Relaxed structures: W2Mo2Se3STe4

Biaxial strain was applied to a sheet of W2Mo2Se3STe4 in its plane. Positive strain is tensile. Only the atoms relaxed in the strained cells.

A sheet of W2Mo2Se3STe4, +0.5% biaxial strain in its plane, relaxed in r2SCAN (VASP):
12
Lattice="0 -6.874 0 5.9539 3.437 0 0 0 16.474" pbc="T T F"
Te 0.991 -5.156 6.512
Te 3.971 -3.439 6.574
Te 0.99 -1.719 6.563
Te 3.971 0.002 6.574
Mo 0.023 -6.85 8.399
W 2.939 -5.156 8.416
Mo 0.023 -3.461 8.399
W 2.968 -1.719 8.422
S 1 -5.156 9.847
Se 3.968 -3.441 10.014
Se 0.991 -1.719 10.016
Se 3.968 0.004 10.014

A sheet of W2Mo2Se3STe4, +0.5% biaxial strain in its plane, relaxed in PBE (VASP):
12
Lattice="0 -6.8741 0 5.9535 3.437 0 0 0 16.474" pbc="T T F"
Te 0.99 -5.156 6.495
Te 0.988 -1.719 6.547
Te 3.972 -3.439 6.555
Te 3.972 0.002 6.555
Mo 0.022 -6.85 8.401
W 2.939 -5.156 8.418
Mo 0.022 -3.461 8.401
W 2.968 -1.719 8.423
S 0.997 -5.156 9.857
Se 3.971 -3.441 10.033
Se 0.988 -1.719 10.032
Se 3.971 0.004 10.033

A sheet of W2Mo2Se3STe4, +1% biaxial strain in its plane, relaxed in r2SCAN (VASP):
12
Lattice="0 -6.9082 0 5.9836 3.4541 0 0 0 16.474" pbc="T T F"
Te 0.996 -5.181 6.517
Te 3.99 -3.456 6.581
Te 0.995 -1.727 6.57
Te 3.99 0.002 6.581
Mo 0.023 -6.884 8.399
W 2.952 -5.181 8.416
Mo 0.023 -3.479 8.399
W 2.982 -1.727 8.422
S 1.005 -5.181 9.842
Se 3.987 -3.458 10.008
Se 0.996 -1.727 10.01
Se 3.987 0.004 10.008

A sheet of W2Mo2Se3STe4, +1% biaxial strain in its plane, relaxed in PBE (VASP):
12
Lattice="0 -6.9083 0 5.9831 3.4541 0 0 0 16.474" pbc="T T F"
Te 0.995 -5.181 6.501
Te 3.991 -3.456 6.562
Te 0.993 -1.727 6.553
Te 3.991 0.002 6.562
Mo 0.022 -6.883 8.401
W 2.953 -5.181 8.418
Mo 0.022 -3.479 8.401
W 2.983 -1.727 8.423
S 1.003 -5.181 9.852
Se 3.99 -3.458 10.027
Se 0.993 -1.727 10.026
Se 3.99 0.004 10.027

A sheet of W2Mo2Se3STe4, +1.5% biaxial strain in its plane, relaxed in r2SCAN (VASP):
12
Lattice="0 -6.9424 0 6.0132 3.4712 0 0 0 16.474" pbc="T T F"
Te 1.002 -5.207 6.523
Te 4.009 -3.473 6.588
Te 1 -1.736 6.576
Te 4.009 0.002 6.588
Mo 0.024 -6.917 8.398
W 2.966 -5.207 8.416
Mo 0.024 -3.497 8.398
W 2.997 -1.736 8.422
S 1.011 -5.207 9.836
Se 4.006 -3.475 10.002
Se 1.002 -1.736 10.004
Se 4.006 0.004 10.002

A sheet of W2Mo2Se3STe4, +1.5% biaxial strain in its plane, relaxed in PBE (VASP):
12
Lattice="0 -6.9425 0 6.0127 3.4712 0 0 0 16.474" pbc="T T F"
Te 1 -5.207 6.506
Te 4.011 -3.473 6.569
Te 0.998 -1.736 6.56
Te 4.011 0.002 6.569
Mo 0.023 -6.916 8.4
W 2.966 -5.207 8.418
Mo 0.023 -3.497 8.4
W 2.998 -1.736 8.424
S 1.008 -5.207 9.846
Se 4.009 -3.475 10.02
Se 0.998 -1.736 10.02
Se 4.009 0.004 10.02
